Hexagonal VSTe from first principles

VSTe was derived from MoSTe (P-6m2) by replacing Mo by V.

Method
We optimised the atoms and lattice with plane-wave r2SCAN+D3(BJ) in our DFT code, keeping the symmetry. For comparison we relaxed it with the hybrid HSE06+D3(BJ) (our DFT code).

Computing times, on virtual CPUs of a shared AMD EPYC server
Method | k-points | One run
r2SCAN+D3(BJ) (our DFT code) | 12×12×3 | 93 s on 1 CPU
r2SCAN+D3(BJ) (VASP) | 12×12×3 | not given
r2SCAN+D3(BJ)+SOC (VASP) | 12×12×3 | not given
r2SCAN+rVV10 (VASP) | 12×12×3 | not given
HSE06+D3(BJ) (our DFT code) | 11×11×3 | 88 s on 8 CPUs
RPA@PBEsol (VASP) | n/a | not given
PBEsol+DMFT (w2dynamics) | 14×14×4 | not given
One run is the wall time to compute the 6-atom cell from scratch, at fixed geometry with those k-points, plus any analysis of its bands, orbitals and charges, which differs between methods. The RPA's time for a cell covers about twenty starts of its program, on the primitive cell and several k-meshes, which count as one run. DMFT's k-points and times are for primitive cells, which can have fewer atoms, and one run covers its bands and all the iterations of its loop.

r2SCAN+D3(BJ) tends to overstate a metal's moments. The formation energy's elemental references include the S8 molecule. HSE06+D3(BJ) (our DFT code): In tests on layered crystals, this functional made a layer's own lattice about 1% too small, and put the layers about 3% too close. HSE06+D3(BJ) tends to make a metal's bands too wide and its moments too large, so a GGA is often nearer to measurement. Bulk VSTe was computed with parallel spins. At its relaxed geometry under rVV10, the lower of two antiparallel starts ends within 15 meV per magnetic atom, so the true order is left open. That test may not hold for r2SCAN+D3(BJ), which finds much larger moments.

Structure
The crystal is hexagonal (P-6m2). Its primitive cell in POSCAR format:
VSTe
1.0
3.3719 0 0
-1.686 2.9202 0
0 0 12.9173
S V Te
2 2 2
Direct
0.3333 0.6667 0.1107
0.3333 0.6667 0.8893
0 0 0
0.3333 0.6667 0.5
0 0 0.3589
0 0 0.6411

Properties
Property | Method and value
Formation energy (eV/atom) | r2SCAN+D3(BJ) gives −0.677, HSE06+D3(BJ) gives −0.726
Spin moment per atom (μB) | r2SCAN+D3(BJ) gives 0.38, HSE06+D3(BJ) gives 0.40
Volume per atom (Å³) | r2SCAN+D3(BJ) gives 21.20, HSE06+D3(BJ) gives 19.60

It has no band gap in r2SCAN+D3(BJ), and the states at the Fermi level are mainly V d and Te p. It has none in HSE06+D3(BJ) either. Local-orbital LDA in the program SIESTA disagrees on the spin moment per atom, giving 0.12 μB. All-electron LDA (VWN) in the program FLEUR disagrees on the spin moment per atom, giving 0.18 μB. Local-orbital LDA in the program CP2K has no result, as it didn't converge within the allowed steps. The hybrid HISS in our DFT code has no result, as its electronic state failed the program's own checks. Dynamical mean-field theory (PBEsol+DMFT in w2dynamics; U = 4.9 eV and J = 0.64 eV on V d; a static U of 3 eV on S p and 2 eV on Te p) describes the paramagnet at 600 K. Such results depend on U and J, and some true Mott insulators stay metals. The paramagnet is a metal whose quasiparticles are damped, so its mass enhancement is rough. It has a mass enhancement of 1.6 and unscreened d moments of up to 0.8 μB.

Stability
At 0 K, r2SCAN+D3(BJ) finds no imaginary vibration at the zone centre, though HSE06+D3(BJ) finds it unstable, with imaginary vibration at the zone centre (down to 198i cm⁻¹). The RPA's numerical error is about 5 meV per atom in a crystal with a clear gap and 15 in one without (40 in a magnetic metal), or at times three times that, so it doesn't resolve smaller differences. In RPA@PBEsol (VASP), at the r2SCAN+D3(BJ) geometry and so with some strain energy, this crystal's formation energy from the elements is −0.643 eV/atom.